Computed properties of TiMn3O6 (R3)

The starting structure is that of Mn2O3 (R-3c), with 1/4 of the Mn replaced by Ti in one ordered arrangement.

PBEsol: plane-wave DFT (our DFT code), gave the structure
HSEsol: hybrid DFT (our DFT code), at the PBEsol geometry
PET-OMat-S: machine-learned potential, relaxed for itself

Computing times, on virtual CPUs of a shared Intel Xeon (Granite Rapids) server
Method | k-points | One run
PBEsol (our DFT code) | 7×7×7 | 2.5 min on 2 CPUs
r2SCAN (VASP) | 7×7×7 | not given
HSEsol (our DFT code) | 4×4×4 | 4.1 min on 2 CPUs
PET-OMat-S | n/a | under 1 s on 1 CPU
One run is the wall time to compute the 10-atom cell from scratch, at fixed geometry with those k-points, plus any analysis of its bands, orbitals and charges, which differs between methods.

The formation energy's elemental references include antiferromagnetic fcc Mn. In PBEsol, the valence edge lies off the points of symmetry and was only roughly located, which at times puts the hole mass 10% or more off. Bulk TiMn3O6 was computed with one antiparallel order, which can lower its symmetry. At its relaxed geometry under PBEsol, the parallel order ends about 175 meV per magnetic atom higher, and no other order was tried.

data_TiMn3O6
_symmetry_space_group_name_H-M 'R3'
_symmetry_Int_Tables_number 146
_cell_length_a 4.984
_cell_length_b 4.984
_cell_length_c 13.998
_cell_angle_alpha 90
_cell_angle_beta 90
_cell_angle_gamma 120
loop_
_atom_site_label
_atom_site_fract_x
_atom_site_fract_y
_atom_site_fract_z
O1 0.3674 0.0086 0.0802
O2 0.2972 0.311 0.2559
Ti1 0 0 0.6511
Mn1 0 0 0.1414
Mn2 0 0 0.8541
Mn3 0 0 0.3452

At 0 K, PET-OMat-S finds no imaginary vibration in a supercell of 80 atoms.

Band gap (eV): PBEsol gives 0.36, HSEsol gives 1.54
Formation energy (eV/atom): PBEsol gives −2.053
Spin moment per atom (μB): PBEsol gives 0.30, HSEsol gives 0.30
Volume per atom (Å³): PBEsol gives 10.04, PET-OMat-S gives 11.02
Bulk modulus (GPa): PET-OMat-S gives 150
Harmonic-mean hole mass (m_e): PBEsol gives 1.11

In PBEsol the valence edge is mainly Mn d and O p; the conduction edge is mainly Mn d.